Hexagonal W6CdPbSe6 from first principles

The starting structure is that of Mo3InSe3 (P6_3/m), with Mo replaced by W and In replaced by equal parts of Cd and Pb in one ordered arrangement.

Method
Structure relaxed by PBE in the program VASP. Relaxed separately: the machine-learned potential PET-OMat-S.

Computing times, on virtual CPUs of a shared server
Method | k-points | One run
PBE (VASP) | 4×4×7 | 3.2 min on 2 CPUs
LAK (VASP) | 4×4×7 | 7.6 min on 2 CPUs
HSE03 (VASP) | 2×2×4 | 15 min on 8 CPUs
PET-OMat-S | n/a | under 1 s on 1 CPU
One run is the wall time to compute the 14-atom cell from scratch, at fixed geometry with those k-points, plus any analysis of its bands, orbitals and charges, which differs between methods.

Properties
Method | Formation energy (eV/atom) | Volume per atom (Å³) | Bulk modulus (GPa)
PBE | −0.162 | 22.75 | n/a
PET-OMat-S | −0.172 | 22.21 | 43

It has no band gap in PBE.

Stability
At 0 K, PET-OMat-S finds no imaginary vibration in a supercell of 28 atoms.

Structure
data_W6CdPbSe6
_symmetry_space_group_name_H-M 'P-6'
_symmetry_Int_Tables_number 174
_cell_length_a 9.018
_cell_length_b 9.018
_cell_length_c 4.523
_cell_angle_alpha 90
_cell_angle_beta 90
_cell_angle_gamma 120
loop_
_atom_site_label
_atom_site_fract_x
_atom_site_fract_y
_atom_site_fract_z
Se1 0.267 0.2968 0
Se2 0.4098 0.0417 0.5
Cd1 0 0 0.5
W1 0.1478 0.5152 0
W2 0.2997 0.4807 0.5
Pb1 0.6667 0.3333 0